HfZrTaO6 (Cmcm)

This crystal was built from HfZrTiO6 (I4mm; itself made from ZrO2 by substitution) by replacing Ti by Ta, then rearranging the Ta and Hf atoms into a pattern of space group Cmcm.

How was it computed?
The geometry is from r2SCAN (VASP, 520 eV cutoff) under symmetry constraints. Values from the machine-learned potential SevenNet-0 follow a separate relaxation.

Computing times, on virtual CPUs of a shared Intel Xeon server
Method | k-points | One run
r2SCAN (VASP) | 6×6×6 | 2.6 min on 8 CPUs
MVS (VASP) | 6×6×6 | 2.3 min on 8 CPUs
SevenNet-0 | n/a | under 1 s on 1 CPU
One run is the wall time to compute the 18-atom cell from scratch, at fixed geometry with those k-points, plus any analysis of its bands, orbitals and charges, which differs between methods.

The density of states is a broadened average over interpolated bands, and can be 20% or more from the value at the Fermi level itself.

Where are the atoms?
The crystal is orthorhombic (Cmcm). Its primitive cell in extended XYZ format, in Å:
18
Lattice="3.5521 3.5521 0 3.5652 -3.5652 0 -1.776 -1.776 -7.5598" pbc="T T T"
O 1.78 0.004 -1.288
O 5.338 -0.017 -1.288
O 1.791 0.009 -3.78
O 5.326 -0.022 -3.78
O 3.543 1.761 -3.78
O 3.574 -1.774 -3.78
O 0.003 -1.786 -6.272
O 3.562 -1.779 -6.272
O 1.786 -0.003 -6.272
O 1.779 -3.562 -6.272
O 3.548 1.772 -1.288
O 3.569 -1.786 -1.288
Ta 1.776 1.776 -2.53
Ta 3.559 -0.007 -5.03
Hf 1.783 -1.783 -2.521
Hf 0 0 -5.039
Zr 1.776 1.776 -7.555
Zr 3.559 -0.007 -0.005

What is known of its stability?
At 0 K, SevenNet-0 finds it unstable, with imaginary vibration at the zone centre (down to 172i cm⁻¹). In r2SCAN another ordering, of space group I4mm, lies 9 meV/atom lower.

What does the calculation predict?
Property | r2SCAN | SevenNet-0
Formation energy (eV/atom) | −3.359 | −3.062
Volume per atom (Å³) | 10.64 | 10.88
Density of states within 0.4 eV of E_F (states/eV per atom) | 0.54 | n/a

It has no band gap in r2SCAN, and the states at the Fermi level are mainly Ta d. The hybrid HSE06 in the program VASP has no result, as it failed a test of convergence.